Computed properties of ReSb4 (P-1)

The starting structure is that of MnP4 (P-1), with P replaced by Sb and Mn replaced by Re.

We optimised the atoms and lattice with plane-wave PBEsol in VASP, keeping the symmetry. For comparison we relaxed it with the machine-learned potential PET-OMAD-S.

Computing times, on virtual CPUs of a shared server
Method | k-points | One run
PBEsol (VASP) | 5×5×5 | 4.6 min on 2 CPUs
PET-OMAD-S | n/a | under 1 s on 1 CPU
One run is the wall time to compute the 10-atom cell from scratch, at fixed geometry with those k-points, plus any analysis of its bands, orbitals and charges, which differs between methods.

The density of states is a broadened average over interpolated bands, and can be 20% or more from the value at the Fermi level itself.

data_ReSb4
_symmetry_space_group_name_H-M 'P-1'
_symmetry_Int_Tables_number 2
_cell_length_a 6.34
_cell_length_b 7.053
_cell_length_c 7.099
_cell_angle_alpha 66.51
_cell_angle_beta 63.83
_cell_angle_gamma 83.95
loop_
_atom_site_label
_atom_site_fract_x
_atom_site_fract_y
_atom_site_fract_z
Sb1 0.5749 0.7941 0.0413
Sb2 0.5611 0.3008 0.4855
Sb3 0.1251 0.6615 0.1177
Sb4 0.1112 0.1381 0.5672
Re1 0.9988 0.28 0.2092

Property | Method and value
Formation energy (eV/atom) | PBEsol gives 0.201, PET-OMAD-S gives 0.183
Volume per atom (Å³) | PBEsol gives 26.03, PET-OMAD-S gives 25.99
Bulk modulus (GPa) | PET-OMAD-S gives 80
Density of states at E_F (states/eV per atom) | PBEsol gives 0.36
Highest phonon at Γ (cm⁻¹) | PBEsol gives 219, PET-OMAD-S gives 220

It has no band gap in PBEsol, and the states at the Fermi level are mainly Re d and Sb p.

At 0 K, PBEsol finds no imaginary vibration at the zone centre. In PBEsol it is unstable against its elements.